Magnetic moments of NdCo3Sn6 (Pmmn)

The starting structure is that of LaNi3In6 (Pmmn), with La replaced by Nd, Ni replaced by Co, and In replaced by Sn.

VASP relaxed the atoms and the lattice in PBE, with PBE PAW potentials (Co, Sn_d, Nd_3), a 520 eV cutoff, Gaussian smearing of 0.1 eV and 6×4×2 k-points along the computed cell's own vectors. The spins are collinear and spin–orbit coupling is left out, so no moment has an orbital part. An atom's moment is the part within a sphere round it, so the atoms' moments needn't add up to the cell's.

Computing times, on virtual CPUs of a shared Intel Xeon server
Method | k-points | Work | Runs | Total CPU time
PBE (VASP) | 6×4×2 | 1 cell of 20 atoms, relaxed | 4 | 8.3 h
A total includes any relaxation, mostly from another method's geometry, and further runs for band edges, spin states, other properties or references, whose cells and meshes can differ.

The 4f electrons of Nd are frozen in the core, as in Nd³⁺, so no computed moment includes theirs. By Hund's rules the free ion has 3.27 μB, from spin and orbit together, and a crystal's field can lower that. The PBE formation energy is against the pure elements, each relaxed by the same method, and has no fitted corrections. In a test on known compounds, such values lay typically 0.05 eV per atom from measured enthalpies, and over 0.18 in one case of ten. It doesn't show whether the crystal is stable against other compounds.

The crystal is orthorhombic, Pmmn (No. 59, origin choice 1), with a = 4.244 Å, b = 7.806 Å, c = 12.338 Å. These and the sites are of the conventional cell, and the computed one has 20 atoms.

Element | Site | Position | Spin moment in PBE, without the 4f electrons of Nd (μB)
Co | 2b | 0, 1/2, 0.4470 | 0.00
Co | 4e | 0, 0.3080, 0.0711 | 0.00
Sn | 4e | 0, 0.3042, 0.8373 | 0.00
Sn | 4e | 0, 0.2048, 0.5840 | 0.00
Sn | 2b | 0, 1/2, 0.2404 | 0.00
Sn | 2a | 0, 0, 0.0001 | 0.00
Nd | 2a | 0, 0, 0.3302 | 0.00

Net spin moment of the 20-atom cell, without the 4f electrons of Nd: PBE gives 0.00 μB
Formation energy: PBE gives −0.228 eV/atom
Volume: PBE gives 20.44 Å³ per atom

In PBE the state given has no atom with a moment of 0.1 μB or more, and no gap or one of under 0.1 eV. Its spins started with sizes of 2.5 μB on Co. The crystal was first relaxed from a start with parallel spins, and two other patterns of signs were then tried at that geometry. Both ended with much the same moments as the first. An order that wasn't tried may lie lower. The relaxation kept the symmetry of the atoms and their starting spins. Any distortions of under 0.02 Å were then averaged out.